Relaxed structures: BaRh2P2

In BaRh2P2, every Ba atom was replaced by Ca or Sr. Each began in the structure of BaRh2P2, and the atoms and the lattice relaxed within its symmetry.

BaRh2P2 (I4/mmm), relaxed in PBE (VASP):
{"group": "I4/mmm", "cell": {"a": 3.962, "c": 12.74}, "sites": [["Ba", "2a", 0, 0, 0], ["P", "4e", 0, 0, 0.3508], ["Rh", "4d", 0, 0.5, 0.25]]}

BaRh2P2 (I4/mmm), relaxed in revPBE (Quantum ESPRESSO):
{"group": "I4/mmm", "cell": {"a": 3.998, "c": 12.81}, "sites": [["Ba", "2a", 0, 0, 0], ["P", "4e", 0, 0, 0.3494], ["Rh", "4d", 0, 0.5, 0.25]]}

BaRh2P2 (I4/mmm), relaxed in MS2 (VASP):
{"group": "I4/mmm", "cell": {"a": 3.912, "c": 12.753}, "sites": [["Ba", "2a", 0, 0, 0], ["P", "4e", 0, 0, 0.3521], ["Rh", "4d", 0, 0.5, 0.25]]}

BaRh2P2 (I4/mmm), relaxed in PBEsol (SIESTA):
{"group": "I4/mmm", "cell": {"a": 3.938, "c": 12.45}, "sites": [["Ba", "2a", 0, 0, 0], ["P", "4e", 0, 0, 0.3534], ["Rh", "4d", 0, 0.5, 0.25]]}

CaRh2P2 (I4/mmm), relaxed in PBE (VASP):
{"group": "I4/mmm", "cell": {"a": 4.038, "c": 9.732}, "sites": [["Ca", "2a", 0, 0, 0], ["P", "4e", 0, 0, 0.3839], ["Rh", "4d", 0, 0.5, 0.25]]}

SrRh2P2 (I4/mmm), relaxed in PBE (VASP):
{"group": "I4/mmm", "cell": {"a": 3.96, "c": 11.898}, "sites": [["P", "4e", 0, 0, 0.3585], ["Rh", "4d", 0, 0.5, 0.25], ["Sr", "2a", 0, 0, 0]]}

SrRh2P2 (I4/mmm), relaxed in revPBE (Quantum ESPRESSO):
{"group": "I4/mmm", "cell": {"a": 3.989, "c": 11.976}, "sites": [["P", "4e", 0, 0, 0.3573], ["Rh", "4d", 0, 0.5, 0.25], ["Sr", "2a", 0, 0, 0]]}

SrRh2P2 (I4/mmm), relaxed in MS2 (VASP):
{"group": "I4/mmm", "cell": {"a": 3.901, "c": 12.024}, "sites": [["P", "4e", 0, 0, 0.3594], ["Rh", "4d", 0, 0.5, 0.25], ["Sr", "2a", 0, 0, 0]]}

SrRh2P2 (I4/mmm), relaxed in PBEsol (SIESTA):
{"group": "I4/mmm", "cell": {"a": 3.941, "c": 11.511}, "sites": [["P", "4e", 0, 0, 0.3622], ["Rh", "4d", 0, 0.5, 0.25], ["Sr", "2a", 0, 0, 0]]}

SrRh2P2 (I4/mmm), held on the lattice of BaRh2P2, relaxed in PBE (VASP):
{"group": "I4/mmm", "cell": {"a": 3.962, "c": 12.74}, "sites": [["P", "4e", 0, 0, 0.3531], ["Rh", "4d", 0, 0.5, 0.25], ["Sr", "2a", 0, 0, 0]]}
